Tetragonal Cd4HgS5 from first principles

This crystal was modelled from Cd4HgTe5 (I-4; itself made from CdTe by substitution) by replacing Te by S.

Structure relaxed by PBEsol in our DFT code. Also run on that structure: r2SCAN (GPAW) and PBE (Quantum ESPRESSO). Relaxed separately: the machine-learned potential MACE-MPA-0.

Computing times, on virtual CPUs of a shared Intel Xeon (Granite Rapids) server
Method | k-points | One run
PBEsol (our DFT code) | 4×4×4 | 57 s on 1 CPU
PBE (Quantum ESPRESSO) | 4×4×4 | not given
r2SCAN (GPAW) | 4×4×4 | not given
MACE-MPA-0 | n/a | under 1 s on 1 CPU
One run is the wall time to compute the 10-atom cell from scratch, at fixed geometry with those k-points, plus any analysis of its bands, orbitals and charges, which differs between methods.

Spin-orbit coupling is left out of the properties listed below, though the crystal holds Hg. The formation energy's elemental references include the S8 molecule.

data_Cd4HgS5
_symmetry_space_group_name_H-M 'I-4'
_symmetry_Int_Tables_number 82
_cell_length_a 9.225
_cell_length_b 9.225
_cell_length_c 5.834
_cell_angle_alpha 90
_cell_angle_beta 90
_cell_angle_gamma 90
loop_
_atom_site_label
_atom_site_fract_x
_atom_site_fract_y
_atom_site_fract_z
Cd1 0.3003 0.4001 0.2495
S1 0.1008 0.2986 0.0019
S2 0 0 0.5
Hg1 0.5 0 0.25

Cd has 4 S at 2.52 Å; Hg has 4 S at 2.54 Å.

At 0 K, PBEsol finds no imaginary vibration at the zone centre.

Property | Method and value
Band gap (eV) | PBEsol gives 0.68, r2SCAN gives 1.21, PBE gives 0.81
Formation energy (eV/atom) | PBEsol gives −0.554, MACE-MPA-0 gives −0.543
Volume per atom (Å³) | PBEsol gives 24.83, MACE-MPA-0 gives 26.47
Bulk modulus (GPa) | PBEsol gives 61, MACE-MPA-0 gives 51
Harmonic-mean electron mass (m_e) | PBEsol gives 0.083
Harmonic-mean hole mass (m_e) | PBEsol gives 0.21

In PBEsol the gap is direct; the valence edge is mainly S p; the conduction edge is mainly Cd s and S s.